Relaxed structures: BP

In BP, a fraction x of the B atoms was replaced by Ga. Every composition used one cell of 8 atoms with 4 of these sites, and the atoms and the lattice relaxed.

GaP (F-43m), relaxed in LDA (CP2K):
{"group": "F-43m", "cell": {"a": 5.403}, "sites": [["Ga", "4a", 0, 0, 0], ["P", "4d", 0.25, 0.25, 0.75]]}
